Crystal record: MgCoMo2O8 (C2/m)

The starting structure is that of MgMoO4 (C2/m), with the Mg on one of its sites replaced by Co.

Method
VASP relaxed the atoms and the lattice in PBE+U, with PBE PAW potentials (O, Mg, Co, Mo_pv), a 520 eV cutoff, Gaussian smearing of 0.05 eV, U = 3.32 eV on Co d, U = 4.38 eV on Mo d and 3×3×4 k-points along the computed cell's own vectors. r2SCAN was run once at that geometry, with no U, from the same starting spins. The spins are collinear and spin–orbit coupling is left out, so no moment has an orbital part. An atom's moment is the part within a sphere round it, so the atoms' moments needn't add up to the cell's. In a test, such moments on V to Ni lay typically 0.2 to 0.4 μB from measured ordered moments. In a test, a search of spin orders like the one below ended with antiparallel spins for three in four known antiferromagnets, and with parallel ones for seven in eight ferromagnets.

Computing times, on virtual CPUs of a shared Intel Xeon server
Method | k-points | Work | Runs | Total CPU time
PBE+U (VASP) | 3×3×4 | 1 cell of 24 atoms, relaxed | 3 | 1.7 h
r2SCAN (VASP) | 3×3×4 | 1 cell of 24 atoms, fixed geometry | 1 | 70 min
A total includes any relaxation, mostly from another method's geometry, and further runs for band edges, spin states, other properties or references, whose cells and meshes can differ.

The PBE+U formation energy is against the pure elements, each relaxed by the same method but with no U on Co or Mo. It includes the fitted corrections of Wang et al. (2021) that the Materials Project uses: −0.687 eV for each O, −1.638 eV for each Co and −3.202 eV for each Mo. In a test on known compounds, such values lay typically 0.05 eV per atom from measured enthalpies, and over 0.18 in one case of ten. It doesn't show whether the crystal is stable against other compounds.

Structure
The crystal is monoclinic, C2/m (No. 12), with a = 10.345 Å, b = 9.413 Å, c = 7.106 Å, β = 107.3°. These and the sites are of the conventional cell, and the computed one has 24 atoms.

Element | Site | Position | Spin moment in PBE+U (μB) | Spin moment in r2SCAN (μB)
O | 4i | 0.2975, 0, 0.3523 | 0.01 | 0.01
O | 8j | 0.1332, 0.1538, 0.0252 | 0.02 | 0.04
O | 4i | 0.6404, 0, 0.0412 | 0.04 | 0.05
O | 8j | 0.0422, 0.3455, 0.3045 | 0.02 | 0.03
O | 8j | 0.1410, 0.1433, 0.6074 | 0.00 | 0.01
Mg | 4i | 0.3001, 0, 0.6417 | 0.00 | 0.00
Co | 4g | 0, 0.3207, 0 | 2.74 | 2.70
Mo | 4i | 0.2292, 0, 0.0934 | 0.05 | 0.03
Mo | 4h | 0, 0.2482, 1/2 | 0.03 | 0.02

Results
Net spin moment of the 24-atom cell: PBE+U gives 6.00 μB, r2SCAN gives 6.00 μB
Formation energy: PBE+U gives −2.161 eV/atom
Volume: PBE+U gives 13.77 Å³ per atom

In PBE+U the state given has parallel spins, and a gap at the computed k-points. Its spins started with sizes of 4 μB on Co and 1 μB on Mo. The crystal was first relaxed from a start with parallel spins, and one other pattern of signs was then tried at that geometry. The first state is the one given. The other had antiparallel spins that cancel, and lay within 1 meV per atom of Co of it, above or below. So small a difference leaves the true order open. The relaxation kept the symmetry of the atoms and their starting spins. Any distortions of under 0.02 Å were then averaged out.